Relaxed structures: ZnGa2SiO6

Hydrostatic pressure was applied to ZnGa2SiO6. The atoms and the lattice relaxed at each pressure.

ZnGa2SiO6 (P-6m2), at 2 GPa, relaxed in r2SCAN+D3(BJ) (VASP):
{"group": "P-6m2", "cell": {"a": 3.121, "c": 12.036}, "sites": [["Ga", "2g", 0, 0, 0.2452], ["O", "1a", 0, 0, 0], ["O", "1b", 0, 0, 0.5], ["O", "2h", "1/3", "2/3", 0.1386], ["O", "2i", "2/3", "1/3", 0.2988], ["Si", "1c", "1/3", "2/3", 0], ["Zn", "1f", "2/3", "1/3", 0.5]]}

ZnGa2SiO6 (P-6m2), at 2 GPa, relaxed in rev-vdW-DF2 (VASP):
{"group": "P-6m2", "cell": {"a": 3.144, "c": 12.211}, "sites": [["Ga", "2g", 0, 0, 0.2434], ["O", "1a", 0, 0, 0], ["O", "1b", 0, 0, 0.5], ["O", "2h", "1/3", "2/3", 0.1381], ["O", "2i", "2/3", "1/3", 0.2982], ["Si", "1c", "1/3", "2/3", 0], ["Zn", "1f", "2/3", "1/3", 0.5]]}

ZnGa2SiO6 (P-6m2), at 4 GPa, relaxed in r2SCAN+D3(BJ) (VASP):
{"group": "P-6m2", "cell": {"a": 3.116, "c": 11.898}, "sites": [["Ga", "2g", 0, 0, 0.2474], ["O", "1a", 0, 0, 0], ["O", "1b", 0, 0, 0.5], ["O", "2h", "1/3", "2/3", 0.14], ["O", "2i", "2/3", "1/3", 0.3012], ["Si", "1c", "1/3", "2/3", 0], ["Zn", "1f", "2/3", "1/3", 0.5]]}

ZnGa2SiO6 (P-6m2), at 4 GPa, relaxed in rev-vdW-DF2 (VASP):
{"group": "P-6m2", "cell": {"a": 3.138, "c": 12.064}, "sites": [["Ga", "2g", 0, 0, 0.2456], ["O", "1a", 0, 0, 0], ["O", "1b", 0, 0, 0.5], ["O", "2h", "1/3", "2/3", 0.1395], ["O", "2i", "2/3", "1/3", 0.3006], ["Si", "1c", "1/3", "2/3", 0], ["Zn", "1f", "2/3", "1/3", 0.5]]}

ZnGa2SiO6 (P-6m2), at 8 GPa, relaxed in r2SCAN+D3(BJ) (VASP):
{"group": "P-6m2", "cell": {"a": 3.104, "c": 11.709}, "sites": [["Ga", "2g", 0, 0, 0.25], ["O", "1a", 0, 0, 0], ["O", "1b", 0, 0, 0.5], ["O", "2h", "1/3", "2/3", 0.1418], ["O", "2i", "2/3", "1/3", 0.3039], ["Si", "1c", "1/3", "2/3", 0], ["Zn", "1f", "2/3", "1/3", 0.5]]}

ZnGa2SiO6 (P-6m2), at 8 GPa, relaxed in rev-vdW-DF2 (VASP):
{"group": "P-6m2", "cell": {"a": 3.125, "c": 11.842}, "sites": [["Ga", "2g", 0, 0, 0.2487], ["O", "1a", 0, 0, 0], ["O", "1b", 0, 0, 0.5], ["O", "2h", "1/3", "2/3", 0.1416], ["O", "2i", "2/3", "1/3", 0.3039], ["Si", "1c", "1/3", "2/3", 0], ["Zn", "1f", "2/3", "1/3", 0.5]]}
